Orthorhombic Ag7Zn2Ga2 from first principles

The starting structure is a calculated one from the Alexandria database (agm005570128).

How was it computed?
Our DFT code relaxed the cell in r2SCAN, with our DFT code's soft PAW datasets, plane waves to 500 eV, Gaussian smearing of 0.1 eV. A copy was also relaxed with PBEsol (our DFT code) and the machine-learned potential PET-OMAD-S.

Computing times, on virtual CPUs of a shared AMD EPYC server
Method | k-points | One run
r2SCAN (our DFT code) | 7×7×7 | 2.6 min on 1 CPU
r2SCAN (VASP) | 7×7×7 | not given
PBEsol (our DFT code) | 7×7×7 | 1.9 min on 1 CPU
r2SCAN+SOC (our DFT code) | 7×7×7 | 1.9 min on 4 CPUs
HSE06 (our DFT code) | 7×7×7 | 80 s on 16 CPUs
PET-OMAD-S | n/a | under 1 s on 1 CPU
One run is the wall time to compute the 11-atom cell from scratch, at fixed geometry with those k-points, plus any analysis of its bands, orbitals and charges, which differs between methods.

The density of states is a broadened average over interpolated bands, and can be 20% or more from the value at the Fermi level itself.

Where are the atoms?
The crystal is orthorhombic (Imm2). Its primitive cell in POSCAR format:
Ag7Zn2Ga2
1.0
-4.3582 0 0
0 0 -7.137
2.1791 -5.9011 -3.5685
Zn Ga Ag
2 2 7
Direct
0 0.6236 0
0.5 0.3203 0
0.2028 0.6312 0.4055
0.7972 0.0367 0.5945
0 0.0014 0
0.1403 0.1842 0.2806
0.8597 0.4648 0.7194
0.3433 0.2 0.6867
0.6567 0.8867 0.3133
0.3622 0.7635 0.7245
0.6378 0.488 0.2755

What does the calculation predict?
Formation energy (eV/atom): r2SCAN gives 0.017, PBEsol gives −0.025, PET-OMAD-S gives −0.019
Volume per atom (Å³): r2SCAN gives 16.69, PBEsol gives 16.21, PET-OMAD-S gives 16.27
Bulk modulus (GPa): PBEsol gives 107, PET-OMAD-S gives 98
Density of states within 0.4 eV of E_F (states/eV per atom): r2SCAN gives 0.24, PBEsol gives 0.25
Highest phonon at Γ (cm⁻¹): PBEsol gives 184, PET-OMAD-S gives 191

It has no band gap in r2SCAN. It has none in HSE06 either.

What is known of its stability?
At 0 K, PBEsol finds no imaginary vibration at the zone centre, though PET-OMAD-S finds a vibration that is very soft or unstable.